Relaxed structures: VNbAs2Br2

Sheets with different numbers of (100) layers were taken from layered VNbAs2Br2, stacked as in the bulk. Indices refer to the conventional cell of the ordered crystal (Cm). On the hexagonal axes of the simpler crystal in which V and Nb aren't told apart, (100) is of the type {0001}. Each sheet stands free in vacuum, and its atoms and in-plane lattice relaxed.

A sheet of VNbAs2Br2 (Cm), 1 layer, spin-polarized, relaxed in PBE+D3(BJ) (VASP):
6
Lattice="3.3964 0 0 0 5.8599 0 0 0 16.4002" pbc="T T F"
As 0 2.083 6.513
As 1.698 4.758 6.554
Nb 1.698 0.949 8.043
V 0 3.934 8.195
Br 0 1.965 9.884
Br 1.698 4.866 9.923

A sheet of VNbAs2Br2 (Cm), 2 layers, spin-polarized, relaxed in PBE+D3(BJ) (VASP):
12
Lattice="3.3832 0 0 0 5.8391 0 0 0 22.7087" pbc="T T F"
As 0 2.088 6.462
As 1.692 4.741 6.562
Nb 1.692 0.969 8.025
V 0 3.898 8.219
Br 0 1.95 9.879
Br 1.692 4.86 9.909
As 1.692 2.98 12.813
As 0 5.705 12.889
Nb 0 1.908 14.395
V 1.692 4.813 14.485
Br 1.692 2.896 16.227
Br 0 5.769 16.21
